Relaxed structures: Pd2AgCu5

In Pd2AgCu5, one Cu atom in 20 (next to 2 Ag, 6 Cu and 4 Pd) was replaced by Ga or Au. All runs used one cell of 32 atoms, in which the atoms and the lattice relaxed.

Pd2AgCu5 (I4/mmm), relaxed in r2SCAN:
{"group": "I4/mmm", "cell": {"a": 5.433, "c": 7.111}, "sites": [["Ag", "2b", 0, 0, 0.5], ["Cu", "2a", 0, 0, 0], ["Cu", "8f", 0.25, 0.25, 0.25], ["Pd", "4c", 0, 0.5, 0]]}

Pd2AgCu5 (I4/mmm), relaxed in PBEsol:
{"group": "I4/mmm", "cell": {"a": 5.392, "c": 7.088}, "sites": [["Ag", "2b", 0, 0, 0.5], ["Cu", "2a", 0, 0, 0], ["Cu", "8f", 0.25, 0.25, 0.25], ["Pd", "4c", 0, 0.5, 0]]}

Ga substituting for Cu (next to 2 Ag, 6 Cu and 4 Pd) in Pd2AgCu5 (I4/mmm), 1 in 20, relaxed in r2SCAN:
{"group": "C2/m", "cell": {"a": 16.358, "b": 7.591, "c": 7.706, "beta": 118.02}, "sites": [["Ag", "4i", 0.1251, 0, 0.8766], ["Ag", "4i", 0.1269, 0.5, 0.3818], ["Cu", "2a", 0, 0, 0], ["Cu", "2c", 0, 0, 0.5], ["Cu", "2d", 0, 0.5, 0.5], ["Cu", "4e", 0.25, 0.25, 0], ["Cu", "4f", 0.25, 0.25, 0.5], ["Cu", "4i", 0.1255, 0, 0.375], ["Cu", "4i", 0.1269, 0.5, 0.8708], ["Cu", "4i", 0.2474, 0, 0.2481], ["Cu", "4i", 0.2497, 0.5, 0.2491], ["Cu", "8j", 0.0006, 0.2476, 0.2576], ["Ga", "2b", 0, 0.5, 0], ["Pd", "8j", 0.122, 0.2549, 0.1211], ["Pd", "8j", 0.1266, 0.2488, 0.6273]]}

Ga substituting for Cu (next to 2 Ag, 6 Cu and 4 Pd) in Pd2AgCu5 (I4/mmm), 1 in 20, relaxed in PBEsol:
{"group": "C2/m", "cell": {"a": 16.268, "b": 7.547, "c": 7.653, "beta": 117.99}, "sites": [["Ag", "4i", 0.1252, 0, 0.8764], ["Ag", "4i", 0.1266, 0.5, 0.3811], ["Cu", "2a", 0, 0, 0], ["Cu", "2c", 0, 0, 0.5], ["Cu", "2d", 0, 0.5, 0.5], ["Cu", "4e", 0.25, 0.25, 0], ["Cu", "4f", 0.25, 0.25, 0.5], ["Cu", "4i", 0.1255, 0, 0.375], ["Cu", "4i", 0.1269, 0.5, 0.8709], ["Cu", "4i", 0.2476, 0, 0.2483], ["Cu", "4i", 0.2497, 0.5, 0.2492], ["Cu", "8j", 0.0006, 0.2474, 0.2572], ["Ga", "2b", 0, 0.5, 0], ["Pd", "8j", 0.1223, 0.2543, 0.1214], ["Pd", "8j", 0.1265, 0.2489, 0.6271]]}

Au substituting for Cu (next to 2 Ag, 6 Cu and 4 Pd) in Pd2AgCu5 (I4/mmm), 1 in 20, relaxed in r2SCAN:
{"group": "C2/m", "cell": {"a": 16.357, "b": 7.695, "c": 7.645, "beta": 117.54}, "sites": [["Ag", "4i", 0.125, 0.5, 0.3741], ["Ag", "4i", 0.1288, 0, 0.8834], ["Au", "2c", 0, 0, 0.5], ["Cu", "2a", 0, 0, 0], ["Cu", "2b", 0, 0.5, 0], ["Cu", "2d", 0, 0.5, 0.5], ["Cu", "4e", 0.25, 0.25, 0], ["Cu", "4f", 0.25, 0.25, 0.5], ["Cu", "4i", 0.126, 0.5, 0.8782], ["Cu", "4i", 0.1276, 0, 0.3752], ["Cu", "4i", 0.2485, 0, 0.2522], ["Cu", "4i", 0.2496, 0.5, 0.2501], ["Cu", "8j", 0.0008, 0.2539, 0.7517], ["Pd", "8j", 0.1246, 0.2507, 0.1256], ["Pd", "8j", 0.1293, 0.2567, 0.6316]]}

Au substituting for Cu (next to 2 Ag, 6 Cu and 4 Pd) in Pd2AgCu5 (I4/mmm), 1 in 20, relaxed in PBEsol:
{"group": "C2/m", "cell": {"a": 16.288, "b": 7.636, "c": 7.59, "beta": 117.49}, "sites": [["Ag", "4i", 0.1251, 0.5, 0.3742], ["Ag", "4i", 0.1286, 0, 0.8829], ["Au", "2c", 0, 0, 0.5], ["Cu", "2a", 0, 0, 0], ["Cu", "2b", 0, 0.5, 0], ["Cu", "2d", 0, 0.5, 0.5], ["Cu", "4e", 0.25, 0.25, 0], ["Cu", "4f", 0.25, 0.25, 0.5], ["Cu", "4i", 0.126, 0.5, 0.878], ["Cu", "4i", 0.1274, 0, 0.3751], ["Cu", "4i", 0.2486, 0, 0.2518], ["Cu", "4i", 0.2497, 0.5, 0.2503], ["Cu", "8j", 0.0007, 0.2536, 0.7516], ["Pd", "8j", 0.1247, 0.2508, 0.1256], ["Pd", "8j", 0.129, 0.2563, 0.6311]]}
